Relaxed structures: HfSi

Films of HfSi with (001) faces were cut to different thicknesses. Each has the bulk's composition, and bare surfaces. The in-plane lattice was held at the bulk's, and all atoms relaxed.

The (001) surface of HfSi (Pnma), 5.2 Å film, relaxed in LDA (GPAW):
8
Lattice="6.7835 0 0 0 3.7322 0 0 0 17.0378" pbc="T T F"
Si 0.262 0.933 6.415
Hf 2.256 2.799 6.77
Si 6.504 2.799 7.8
Hf 4.546 0.933 7.894
Hf 1.154 0.933 9.144
Si 3.112 2.799 9.238
Hf 5.647 2.799 10.267
Si 3.654 0.933 10.623

The (001) surface of HfSi (Pnma), 7.8 Å film, relaxed in LDA (GPAW):
12
Lattice="6.7835 0 0 0 3.7322 0 0 0 19.623" pbc="T T F"
Si 0.195 0.933 6.451
Hf 2.214 2.799 6.697
Hf 4.509 0.933 7.836
Si 6.495 2.799 7.869
Si 3.094 2.799 9.116
Hf 1.186 0.933 9.188
Hf 5.597 2.799 10.435
Si 3.689 0.933 10.507
Si 0.288 0.933 11.754
Hf 2.274 2.799 11.787
Hf 4.569 0.933 12.926
Si 6.588 2.799 13.172

The (001) surface of HfSi (Pnma), 10.3 Å film, relaxed in LDA (GPAW):
16
Lattice="6.7835 0 0 0 3.7322 0 0 0 22.2082" pbc="T T F"
Si 0.204 0.933 6.417
Hf 2.246 2.799 6.689
Si 6.52 2.799 7.84
Hf 4.529 0.933 7.867
Si 3.104 2.799 9.124
Hf 1.206 0.933 9.155
Hf 5.63 2.799 10.404
Si 3.694 0.933 10.542
Si 0.302 0.933 11.666
Hf 2.238 2.799 11.804
Hf 4.598 0.933 13.054
Si 6.496 2.799 13.084
Hf 1.138 0.933 14.341
Si 3.128 2.799 14.368
Hf 5.638 2.799 15.519
Si 3.596 0.933 15.791

The (001) surface of HfSi (Pnma), 12.9 Å film, relaxed in LDA (GPAW):
20
Lattice="6.7835 0 0 0 3.7322 0 0 0 24.7934" pbc="T T F"
Si 0.19 0.933 6.419
Hf 2.226 2.799 6.682
Si 6.5 2.799 7.841
Hf 4.519 0.933 7.862
Hf 1.188 0.933 9.147
Si 3.088 2.799 9.109
Hf 5.62 2.799 10.424
Si 3.679 0.933 10.528
Si 0.295 0.933 11.672
Hf 2.205 2.799 11.768
Hf 4.578 0.933 13.025
Si 6.488 2.799 13.121
Si 3.105 2.799 14.266
Hf 1.164 0.933 14.37
Hf 5.595 2.799 15.646
Si 3.695 0.933 15.684
Hf 2.265 2.799 16.931
Si 0.284 0.933 16.953
Hf 4.557 0.933 18.112
Si 6.594 2.799 18.375
